Relaxed structures: SnS2

A uniaxial stress strained SnS2 along [11-20]. Positive strain is tensile. The atoms and the rest of the lattice relaxed, so that the only stress is the imposed one.

SnS2 (P-3m1), relaxed in PBE+D3(BJ) (ABINIT):
{"group": "P-3m1", "cell": {"a": 3.671, "c": 5.797}, "sites": [["S", "2d", "1/3", "2/3", 0.2552], ["Sn", "1a", 0, 0, 0]]}

SnS2 (P-3m1), relaxed in PBE+rVV10L (VASP):
{"group": "P-3m1", "cell": {"a": 3.682, "c": 6.043}, "sites": [["S", "2d", "1/3", "2/3", 0.2454], ["Sn", "1a", 0, 0, 0]]}

SnS2 (P-3m1), -1% uniaxial strain along [11-20], relaxed in PBE+D3(BJ) (ABINIT):
{"group": "C2/m", "cell": {"a": 6.373, "b": 3.635, "c": 5.818, "beta": 90.1}, "sites": [["S", "4i", 0.1666, 0.5, 0.7449], ["Sn", "2a", 0, 0, 0]]}

SnS2 (P-3m1), -1% uniaxial strain along [11-20], relaxed in PBE+rVV10L (VASP):
{"group": "C2/m", "cell": {"a": 6.393, "b": 3.645, "c": 6.062, "beta": 90.08}, "sites": [["S", "4i", 0.1666, 0.5, 0.7546], ["Sn", "2a", 0, 0, 0]]}

SnS2 (P-3m1), -2% uniaxial strain along [11-20], relaxed in PBE+D3(BJ) (ABINIT):
{"group": "C2/m", "cell": {"a": 6.387, "b": 3.598, "c": 5.838, "beta": 90.21}, "sites": [["S", "4i", 0.1665, 0.5, 0.7449], ["Sn", "2a", 0, 0, 0]]}

SnS2 (P-3m1), -2% uniaxial strain along [11-20], relaxed in PBE+rVV10L (VASP):
{"group": "C2/m", "cell": {"a": 6.407, "b": 3.608, "c": 6.082, "beta": 90.16}, "sites": [["S", "4i", 0.1666, 0.5, 0.7545], ["Sn", "2a", 0, 0, 0]]}

SnS2 (P-3m1), -3% uniaxial strain along [11-20], relaxed in PBE+D3(BJ) (ABINIT):
{"group": "C2/m", "cell": {"a": 6.4, "b": 3.561, "c": 5.856, "beta": 90.33}, "sites": [["S", "4i", 0.1665, 0.5, 0.7448], ["Sn", "2a", 0, 0, 0]]}

SnS2 (P-3m1), -3% uniaxial strain along [11-20], relaxed in PBE+rVV10L (VASP):
{"group": "C2/m", "cell": {"a": 6.421, "b": 3.572, "c": 6.1, "beta": 90.26}, "sites": [["S", "4i", 0.1667, 0.5, 0.7544], ["Sn", "2a", 0, 0, 0]]}

SnS2 (P-3m1), -3% uniaxial strain along [11-20], other dimensions held, relaxed in PBE+D3(BJ) (ABINIT):
{"group": "C2/m", "cell": {"a": 6.359, "b": 3.561, "c": 5.797, "beta": 90.0}, "sites": [["S", "4i", 0.1675, 0.5, 0.7419], ["Sn", "2a", 0, 0, 0]]}

SnS2 (P-3m1), -3% uniaxial strain along [11-20], other dimensions held, relaxed in PBE+rVV10L (VASP):
{"group": "C2/m", "cell": {"a": 6.378, "b": 3.572, "c": 6.04, "beta": 90.0}, "sites": [["S", "4i", 0.1675, 0.5, 0.7515], ["Sn", "2a", 0, 0, 0]]}
